Relaxed structures: Y3ZrRh4

In Y3ZrRh4, one Y atom in 12 (14-fold site) was replaced by Sr or Hf. All runs used one cell of 32 atoms, in which the atoms and the lattice relaxed.

Y3ZrRh4 (P4/mmm), relaxed in r2SCAN+rVV10+SOC:
{"group": "P4/mmm", "cell": {"a": 3.338, "c": 13.786}, "sites": [["Rh", "2h", 0.5, 0.5, 0.1279], ["Rh", "2h", 0.5, 0.5, 0.39], ["Y", "1a", 0, 0, 0], ["Y", "2g", 0, 0, 0.2532], ["Zr", "1b", 0, 0, 0.5]]}

Y3ZrRh4 (P4/mmm), relaxed in HSE06:
{"group": "P4/mmm", "cell": {"a": 3.332, "c": 13.903}, "sites": [["Rh", "2h", 0.5, 0.5, 0.1284], ["Rh", "2h", 0.5, 0.5, 0.3911], ["Y", "1a", 0, 0, 0], ["Y", "2g", 0, 0, 0.2532], ["Zr", "1b", 0, 0, 0.5]]}

Y3ZrRh4 (P4/mmm), relaxed in HSE12:
{"group": "P4/mmm", "cell": {"a": 3.326, "c": 13.923}, "sites": [["Rh", "2h", 0.5, 0.5, 0.1285], ["Rh", "2h", 0.5, 0.5, 0.3911], ["Y", "1a", 0, 0, 0], ["Y", "2g", 0, 0, 0.253], ["Zr", "1b", 0, 0, 0.5]]}

Sr substituting for Y (14-fold site) in Y3ZrRh4 (P4/mmm), 1 in 12, relaxed in r2SCAN:
{"group": "I4mm", "cell": {"a": 6.707, "c": 27.848}, "sites": [["Rh", "8c", 0.2422, 0.2422, 0.6978], ["Rh", "8c", 0.2424, 0.2424, 0.561], ["Rh", "8c", 0.2474, 0.2474, 0.3062], ["Rh", "8c", 0.2482, 0.2482, 0.9353], ["Sr", "2a", 0, 0, 0.1274], ["Y", "2a", 0, 0, 0.0003], ["Y", "2a", 0, 0, 0.3735], ["Y", "2a", 0, 0, 0.4985], ["Y", "2a", 0, 0, 0.6262], ["Y", "2a", 0, 0, 0.8735], ["Y", "4b", 0, 0.5, 0.1258], ["Y", "4b", 0, 0.5, 0.3733], ["Y", "4b", 0, 0.5, 0.499], ["Zr", "2a", 0, 0, 0.2505], ["Zr", "2a", 0, 0, 0.7511], ["Zr", "4b", 0, 0.5, 0.2505]]}

Sr substituting for Y (14-fold site) in Y3ZrRh4 (P4/mmm), 1 in 12, relaxed in PBEsol:
{"group": "I4mm", "cell": {"a": 6.651, "c": 27.533}, "sites": [["Rh", "8c", 0.2422, 0.2422, 0.561], ["Rh", "8c", 0.2422, 0.2422, 0.6975], ["Rh", "8c", 0.2473, 0.2473, 0.3064], ["Rh", "8c", 0.2481, 0.2481, 0.9354], ["Sr", "2a", 0, 0, 0.1272], ["Y", "2a", 0, 0, 0.0004], ["Y", "2a", 0, 0, 0.3736], ["Y", "2a", 0, 0, 0.4984], ["Y", "2a", 0, 0, 0.6262], ["Y", "2a", 0, 0, 0.8736], ["Y", "4b", 0, 0.5, 0.1259], ["Y", "4b", 0, 0.5, 0.3734], ["Y", "4b", 0, 0.5, 0.4991], ["Zr", "2a", 0, 0, 0.2502], ["Zr", "2a", 0, 0, 0.7512], ["Zr", "4b", 0, 0.5, 0.2505]]}

Sr substituting for Y (14-fold site) in Y3ZrRh4 (P4/mmm), 1 in 12, relaxed in r2SCAN+rVV10+SOC:
{"group": "I4mm", "cell": {"a": 6.682, "c": 27.73}, "sites": [["Rh", "8c", 0.2424, 0.2424, 0.6976], ["Rh", "8c", 0.2426, 0.2426, 0.5611], ["Rh", "8c", 0.2476, 0.2476, 0.3063], ["Rh", "8c", 0.2483, 0.2483, 0.9354], ["Sr", "2a", 0, 0, 0.1273], ["Y", "2a", 0, 0, 0.0003], ["Y", "2a", 0, 0, 0.3735], ["Y", "2a", 0, 0, 0.4985], ["Y", "2a", 0, 0, 0.6262], ["Y", "2a", 0, 0, 0.8735], ["Y", "4b", 0, 0.5, 0.1259], ["Y", "4b", 0, 0.5, 0.3734], ["Y", "4b", 0, 0.5, 0.4991], ["Zr", "2a", 0, 0, 0.2504], ["Zr", "2a", 0, 0, 0.7511], ["Zr", "4b", 0, 0.5, 0.2505]]}

Sr substituting for Y (14-fold site) in Y3ZrRh4 (P4/mmm), 1 in 12, relaxed in HSE06:
{"group": "I4mm", "cell": {"a": 6.665, "c": 28.021}, "sites": [["Rh", "8c", 0.2426, 0.2426, 0.6983], ["Rh", "8c", 0.2426, 0.2426, 0.561], ["Rh", "8c", 0.2476, 0.2476, 0.306], ["Rh", "8c", 0.2483, 0.2483, 0.9351], ["Sr", "2a", 0, 0, 0.1275], ["Y", "2a", 0, 0, 0.0002], ["Y", "2a", 0, 0, 0.3735], ["Y", "2a", 0, 0, 0.4986], ["Y", "2a", 0, 0, 0.6262], ["Y", "2a", 0, 0, 0.8736], ["Y", "4b", 0, 0.5, 0.1256], ["Y", "4b", 0, 0.5, 0.3733], ["Y", "4b", 0, 0.5, 0.4989], ["Zr", "2a", 0, 0, 0.2507], ["Zr", "2a", 0, 0, 0.751], ["Zr", "4b", 0, 0.5, 0.2505]]}

Sr substituting for Y (14-fold site) in Y3ZrRh4 (P4/mmm), 1 in 12, relaxed in HSE12:
{"group": "I4mm", "cell": {"a": 6.649, "c": 28.078}, "sites": [["Rh", "8c", 0.2428, 0.2428, 0.5611], ["Rh", "8c", 0.2429, 0.2429, 0.6984], ["Rh", "8c", 0.2478, 0.2478, 0.306], ["Rh", "8c", 0.2485, 0.2485, 0.9351], ["Sr", "2a", 0, 0, 0.1275], ["Y", "2a", 0, 0, 0.0002], ["Y", "2a", 0, 0, 0.3736], ["Y", "2a", 0, 0, 0.4987], ["Y", "2a", 0, 0, 0.626], ["Y", "2a", 0, 0, 0.8737], ["Y", "4b", 0, 0.5, 0.1253], ["Y", "4b", 0, 0.5, 0.3734], ["Y", "4b", 0, 0.5, 0.4989], ["Zr", "2a", 0, 0, 0.2508], ["Zr", "2a", 0, 0, 0.7509], ["Zr", "4b", 0, 0.5, 0.2505]]}

Hf substituting for Y (14-fold site) in Y3ZrRh4 (P4/mmm), 1 in 12, relaxed in r2SCAN:
{"group": "I4mm", "cell": {"a": 6.706, "c": 27.414}, "sites": [["Hf", "2a", 0, 0, 0.126], ["Rh", "8c", 0.2402, 0.2402, 0.192], ["Rh", "8c", 0.2404, 0.2404, 0.0677], ["Rh", "8c", 0.2474, 0.2474, 0.8032], ["Rh", "8c", 0.2483, 0.2483, 0.4368], ["Y", "2a", 0, 0, 0.0005], ["Y", "2a", 0, 0, 0.3732], ["Y", "2a", 0, 0, 0.5012], ["Y", "2a", 0, 0, 0.6268], ["Y", "2a", 0, 0, 0.8736], ["Y", "4b", 0, 0.5, 0.0011], ["Y", "4b", 0, 0.5, 0.1271], ["Y", "4b", 0, 0.5, 0.3735], ["Zr", "2a", 0, 0, 0.249], ["Zr", "2a", 0, 0, 0.7491], ["Zr", "4b", 0, 0.5, 0.2493]]}

Hf substituting for Y (14-fold site) in Y3ZrRh4 (P4/mmm), 1 in 12, relaxed in PBEsol:
{"group": "I4mm", "cell": {"a": 6.652, "c": 27.109}, "sites": [["Hf", "2a", 0, 0, 0.1261], ["Rh", "8c", 0.2405, 0.2405, 0.1919], ["Rh", "8c", 0.2406, 0.2406, 0.0673], ["Rh", "8c", 0.2474, 0.2474, 0.8037], ["Rh", "8c", 0.2483, 0.2483, 0.4368], ["Y", "2a", 0, 0, 0.0003], ["Y", "2a", 0, 0, 0.3733], ["Y", "2a", 0, 0, 0.5013], ["Y", "2a", 0, 0, 0.6267], ["Y", "2a", 0, 0, 0.8736], ["Y", "4b", 0, 0.5, 0.001], ["Y", "4b", 0, 0.5, 0.1269], ["Y", "4b", 0, 0.5, 0.3735], ["Zr", "2a", 0, 0, 0.2493], ["Zr", "2a", 0, 0, 0.749], ["Zr", "4b", 0, 0.5, 0.2493]]}

Hf substituting for Y (14-fold site) in Y3ZrRh4 (P4/mmm), 1 in 12, relaxed in r2SCAN+rVV10+SOC:
{"group": "I4mm", "cell": {"a": 6.681, "c": 27.308}, "sites": [["Hf", "2a", 0, 0, 0.1261], ["Rh", "8c", 0.2403, 0.2403, 0.1919], ["Rh", "8c", 0.2406, 0.2406, 0.0676], ["Rh", "8c", 0.2475, 0.2475, 0.8034], ["Rh", "8c", 0.2484, 0.2484, 0.4368], ["Y", "2a", 0, 0, 0.0004], ["Y", "2a", 0, 0, 0.3732], ["Y", "2a", 0, 0, 0.5013], ["Y", "2a", 0, 0, 0.6268], ["Y", "2a", 0, 0, 0.8736], ["Y", "4b", 0, 0.5, 0.0011], ["Y", "4b", 0, 0.5, 0.127], ["Y", "4b", 0, 0.5, 0.3735], ["Zr", "2a", 0, 0, 0.2491], ["Zr", "2a", 0, 0, 0.749], ["Zr", "4b", 0, 0.5, 0.2493]]}

Hf substituting for Y (14-fold site) in Y3ZrRh4 (P4/mmm), 1 in 12, relaxed in HSE06:
{"group": "I4mm", "cell": {"a": 6.663, "c": 27.61}, "sites": [["Hf", "2a", 0, 0, 0.1262], ["Rh", "8c", 0.2408, 0.2408, 0.1923], ["Rh", "8c", 0.2411, 0.2411, 0.0679], ["Rh", "8c", 0.2477, 0.2477, 0.8026], ["Rh", "8c", 0.2484, 0.2484, 0.4366], ["Y", "2a", 0, 0, 0.0005], ["Y", "2a", 0, 0, 0.3731], ["Y", "2a", 0, 0, 0.5009], ["Y", "2a", 0, 0, 0.6271], ["Y", "2a", 0, 0, 0.8736], ["Y", "4b", 0, 0.5, 0.001], ["Y", "4b", 0, 0.5, 0.1274], ["Y", "4b", 0, 0.5, 0.3735], ["Zr", "2a", 0, 0, 0.2488], ["Zr", "2a", 0, 0, 0.7493], ["Zr", "4b", 0, 0.5, 0.2494]]}

Hf substituting for Y (14-fold site) in Y3ZrRh4 (P4/mmm), 1 in 12, relaxed in HSE12:
{"group": "I4mm", "cell": {"a": 6.649, "c": 27.661}, "sites": [["Hf", "2a", 0, 0, 0.1261], ["Rh", "8c", 0.241, 0.241, 0.1924], ["Rh", "8c", 0.2413, 0.2413, 0.068], ["Rh", "8c", 0.2479, 0.2479, 0.8026], ["Rh", "8c", 0.2485, 0.2485, 0.4366], ["Y", "2a", 0, 0, 0.0005], ["Y", "2a", 0, 0, 0.3731], ["Y", "2a", 0, 0, 0.5008], ["Y", "2a", 0, 0, 0.6271], ["Y", "2a", 0, 0, 0.8736], ["Y", "4b", 0, 0.5, 0.0009], ["Y", "4b", 0, 0.5, 0.1275], ["Y", "4b", 0, 0.5, 0.3735], ["Zr", "2a", 0, 0, 0.2487], ["Zr", "2a", 0, 0, 0.7494], ["Zr", "4b", 0, 0.5, 0.2493]]}
